Relaxed structures: AuAsTe

Films of AuAsTe were cut with (001) or (100) faces. Each has the bulk's composition, and bare surfaces. Indices refer to the conventional cell of the ordered crystal (C2). The in-plane lattice was held at the bulk's, and all atoms relaxed.

AuAsTe (C2/m), relaxed in PBEsol (GPAW):
{"group": "C2/m", "cell": {"a": 12.178, "b": 5.901, "c": 4.087, "beta": 104.17}, "sites": [["As", "4i", 0.1016, 0.5, 0.4502], ["Au", "4i", 0.2361, 0.5, 0.0242], ["Te", "4i", 0.11, 0, 0.3782]]}

The (001) surface of AuAsTe (C2/m), 11.8 Å film, relaxed in PBEsol (GPAW):
18
Lattice="5.9 0 0 -2.95 6.0879 0 0 0 24.3807" pbc="T T F"
Te 2.599 1.173 6.927
As -0.035 1.159 7.315
Au 2.877 3.466 8.184
Au -0.04 3.332 8.439
As 2.874 5.693 9.298
Te 0.148 5.722 9.583
Te 3.136 2.728 10.978
As 0.2 2.689 11.175
Au 3.129 5.161 12.074
Au 0.179 4.914 12.306
As 0.2 1.299 13.206
Te 3.136 1.26 13.403
Te 3.098 4.354 14.798
As -0.076 4.382 15.083
Au -0.04 0.655 15.942
Au 2.877 0.521 16.197
As -0.035 2.829 17.065
Te 2.599 2.815 17.454

The (100) surface of AuAsTe (C2/m), 11.9 Å film, relaxed in PBEsol (GPAW):
12
Lattice="5.9 0 0 0 4.0871 0 0 0 22.494" pbc="T T F"
Te 2.772 1.148 6.586
As 0.158 1.411 6.619
Au 0.024 3.428 8.146
Au 2.978 3.143 8.396
Te 5.843 1.365 9.942
As 3.066 0.996 10.015
As 3.066 0.006 12.479
Te 5.843 3.725 12.552
Au 2.978 1.947 14.099
Au 0.024 1.662 14.348
As 0.158 3.679 15.875
Te 2.772 3.942 15.908
